CaLuZn4 (F-43m)

CaLuZn4 was built from CaYZn4 (F-43m) by replacing Y by Lu.

Our DFT code relaxed the cell in r2SCAN, with our DFT code's soft PAW datasets, plane waves to 500 eV, Gaussian smearing of 0.1 eV. A copy was also relaxed with PBEsol (our DFT code).

Computing times, on virtual CPUs of a shared AMD EPYC server
Method | k-points | One run
r2SCAN (our DFT code) | 9×9×9 | 53 s on 1 CPU
PBEsol (our DFT code) | 9×9×9 | 29 s on 1 CPU
TPSS (VASP) | 9×9×9 | not given
HSE06 (our DFT code) | 7×7×7 | 75 s on 4 CPUs
One run is the wall time to compute the 6-atom cell from scratch, at fixed geometry with those k-points, plus any analysis of its bands, orbitals and charges, which differs between methods.

The plasma energy is the unscreened one, from the bands' slopes on the Fermi surface, which was sampled on a fine grid of its own, and not on the k-mesh. It is not the plasmon's energy, which is shifted by transitions between bands. Among metals that have been measured, Drude fits to optical data mostly come within 10% of such values for simple and noble metals. They are up to about 40% lower for transition metals and their compounds, and lower still for strongly correlated ones. The resistivity is only the part that phonons cause in a perfect, ordered crystal, by the Boltzmann equation with harmonic phonons and no thermal expansion. In tests, half of 74 compounds measured 1.1 to 2 times r2SCAN's value, or 1.2 to 2.1 times PBEsol's, in part from their defects. A quarter measured more, carbides often several times as much, and a few about a third less than was computed.

{"space_group": "F-43m (No. 216)", "abc_angstrom": [7.631, 7.631, 7.631], "angles": [90, 90, 90], "sites": [["Ca", "4a", 0, 0, 0], ["Zn", "16e", 0.1243, 0.1243, 0.6243], ["Lu", "4c", 0.25, 0.25, 0.25]]}

Method | Formation energy (eV/atom) | Volume per atom (Å³) | Resistivity from phonons at 300 K (mean over directions), in μΩ cm | Drude plasma energy (mean over directions), in eV
r2SCAN | −0.301 | 18.52 | 17.3 | 5.09
PBEsol | −0.277 | 18.11 | 18.4 | 4.90

It has no band gap in r2SCAN, and the states at the Fermi level are mainly Lu d and Zn p. It has none in HSE06 either.

At 0 K, r2SCAN finds no imaginary vibration in a supercell of 48 atoms.